Relaxed structures: H4Pb2CuO4Cl2

One point defect at a time was put into H4Pb2CuO4Cl2: O vacancy; Cl vacancy (4-fold site); Pb vacancy. The perfect cell has 26 atoms. Its lattice was held, and the atoms relaxed.

H4Pb2CuO4Cl2 (P4mm), spin-polarized, relaxed in PBEsol (VASP):
{"group": "P4mm", "cell": {"a": 5.823, "c": 5.464}, "sites": [["Cl", "1a", 0, 0, 0.4922], ["Cl", "1b", 0.5, 0.5, 0.4044], ["Cu", "1a", 0, 0, 0.0315], ["H", "4d", 0.3026, 0.3026, 0.1205], ["O", "4d", 0.2354, 0.2354, 0.9702], ["Pb", "2c", 0, 0.5, 0.7303]]}

A neutral O vacancy in H4Pb2CuO4Cl2 (P4mm), 26-atom cell, spin-polarized, relaxed in PBEsol (VASP):
25
Lattice="5.8233 0 5.4637 0 5.8233 5.4637 0 -5.8233 5.4637" pbc="T T T"
Cl 0.038 -0.038 2.702
Pb 0.023 -2.894 3.989
Pb 2.894 -0.023 3.989
Pb 0 2.938 4.056
O 1.361 -1.361 5.281
O 1.391 1.376 5.344
Cu 5.719 0.104 5.627
H 1.763 -1.763 6.093
H 1.711 -4.014 6.159
H 4.014 -1.711 6.159
H 1.791 1.766 6.162
H 1.705 4.118 6.16
Cl 2.877 -2.877 7.698
Cl 2.738 3.085 7.833
Cl 0.023 -0.023 8.154
Pb 2.885 0 9.52
H 4.599 -4.599 10.797
O 4.447 -1.391 10.808
O 1.327 -1.327 10.788
O 1.333 1.422 10.792
O 4.449 1.374 10.828
O 4.401 4.491 10.792
Cu 5.819 0.005 11.135
H 4.058 -1.791 11.625
H 4.062 1.761 11.653

A neutral Cl vacancy (4-fold site) in H4Pb2CuO4Cl2 (P4mm), 26-atom cell, spin-polarized, relaxed in PBEsol (VASP):
{"group": "I4mm", "cell": {"a": 8.235, "c": 10.927}, "sites": [["Cl", "2a", 0, 0, 0.3012], ["Cl", "4b", 0, 0.5, 0.2545], ["Cu", "4b", 0, 0.5, 0.4743], ["H", "8d", 0, 0.1885, 0.4474], ["H", "8d", 0, 0.1945, 0.9372], ["O", "8d", 0, 0.2581, 0.0126], ["O", "8d", 0, 0.2611, 0.5197], ["Pb", "8c", 0.2466, 0.2466, 0.1311]]}

A neutral Pb vacancy in H4Pb2CuO4Cl2 (P4mm), 26-atom cell, spin-polarized, relaxed in PBEsol (VASP):
{"group": "Fmm2", "cell": {"a": 11.647, "b": 11.647, "c": 10.927}, "sites": [["Cl", "8c", 0, 0.2349, 0.0525], ["Cl", "8d", 0.2375, 0, 0.0054], ["Cu", "8d", 0.2446, 0, 0.7474], ["H", "16e", 0.104, 0.1434, 0.6844], ["H", "16e", 0.1141, 0.1362, 0.1824], ["O", "16e", 0.1311, 0.1131, 0.7642], ["O", "16e", 0.1481, 0.1147, 0.2625], ["Pb", "4a", 0, 0, 0.9041], ["Pb", "8b", 0.25, 0.25, 0.3873]]}
